Computed properties of Ni2Bi2S3Se3 (R3)

This crystal was modelled from Mn2P2S3Se3 (R3; itself made from MnPSe3 by substitution) by replacing Mn by Ni, then replacing P by Bi.

We optimised the atoms and lattice with plane-wave r2SCAN+rVV10 in VASP, keeping the symmetry.

Computing times, on virtual CPUs of a shared Intel Xeon server
Method | k-points | One run
r2SCAN+rVV10 (VASP) | 6×6×6 | not given
r2SCAN (GPAW) | 6×6×6 | 7.4 min on 8 CPUs
One run is the wall time to compute the 10-atom cell from scratch, at fixed geometry with those k-points, plus any analysis of its bands, orbitals and charges, which differs between methods.

An atom moved by 1.4 Å as the cell relaxed, so its bonds may not be those that it was built with. The properties listed below are for a state with no moment on Ni. The formation energy's elemental references include the S8 molecule. The density of states is a broadened average over interpolated bands, and can be 20% or more from the value at the Fermi level itself.

The crystal is trigonal (R3). Its primitive cell in extended XYZ format, in Å:
10
Lattice="-3.1554 -1.8218 -6.3418 0 3.6435 -6.3418 3.1554 -1.8218 -6.3418" pbc="T T T"
Bi 0 0 -12.092
Bi 0 0 -7.148
S -1.245 2.12 -8.179
S 2.458 0.019 -8.179
S -1.213 -2.138 -8.179
Ni 0 0 -15.776
Ni 0 0 -3.056
Se 1.256 -2.148 -10.839
Se -2.489 -0.014 -10.839
Se 1.232 2.162 -10.839

Formation energy (eV/atom): r2SCAN+rVV10 gives −0.284
Volume per atom (Å³): r2SCAN+rVV10 gives 21.87
Density of states at E_F (states/eV per atom): r2SCAN+rVV10 gives 0.65

It has no band gap in r2SCAN+rVV10.